Ca2Y4Au4ZnAgIn6 (Imm2)

Ca2Y4Au4ZnAgIn6 was modelled from CaY2Au2AgIn3 (Amm2) by rearranging the Ca and Y atoms into a pattern of space group Imm2, then replacing 50% of the Ag by Zn in an ordered pattern.

We optimised the atoms and lattice with plane-wave r2SCAN, keeping the symmetry. For comparison we relaxed it with the hybrid HSE06, PBEsol and the machine-learned potential PET-MAD-S 1.6.

Computing times, on virtual CPUs of a shared AMD EPYC server
Method | k-points | One run
r2SCAN | 5×5×5 | 2.6 min on 2 CPUs
PBEsol | 5×5×5 | 2.4 min on 1 CPU
r2SCAN+SOC | 5×5×5 | 1.9 min on 6 CPUs
HSE06 | 5×5×5 | 76 s on 16 CPUs
PET-MAD-S 1.6 | n/a | under 1 s on 1 CPU
One run is the wall time to compute the 18-atom cell from scratch, at fixed geometry with those k-points, plus any analysis of its bands, orbitals and charges, which differs between methods.

r2SCAN: This metal's shear constants change too much with the k-mesh or smearing to give. HSE06 tends to make a metal's bands too wide and its moments too large, so a GGA is often nearer to measurement. The density of states is a broadened average over interpolated bands, and can be 20% or more from the value at the Fermi level itself.

The crystal is orthorhombic (Imm2). Its primitive cell in POSCAR format:
Ca2Y4Au4ZnAgIn6
1.0
7.7023 0 0
0 0 -7.8504
-3.8511 6.8091 3.9252
Y Ca Zn Ag In Au
4 2 1 1 6 4
Direct
0 0.9939 0
0.5 0.9986 0
0.7026 0.5932 0.4052
0.2974 0.188 0.5948
0.2016 0.5896 0.4033
0.7984 0.1863 0.5967
0 0.5923 0
0.5 0.5959 0
0.2515 0.3313 0
0.7485 0.3313 0
0.3794 0.8535 0.2635
0.8841 0.8535 0.2635
0.1159 0.5899 0.7365
0.6206 0.5899 0.7365
0.9138 0.2559 0.3304
0.4166 0.2559 0.3304
0.5834 0.9256 0.6696
0.0862 0.9256 0.6696

Property | r2SCAN | HSE06 | PBEsol | PET-MAD-S 1.6
Formation energy (eV/atom) | −0.742 | −0.706 | −0.686 | −0.739
Volume per atom (Å³) | 22.87 | 23.06 | 22.21 | 22.89
Bulk modulus (GPa) | 75 | n/a | 73 | 69
Density of states within 0.4 eV of E_F (states/eV per atom) | 0.35 | 0.29 | 0.38 | n/a

It has no band gap in r2SCAN. It has none in HSE06 either.

At 0 K, PBEsol finds no imaginary vibration at the zone centre.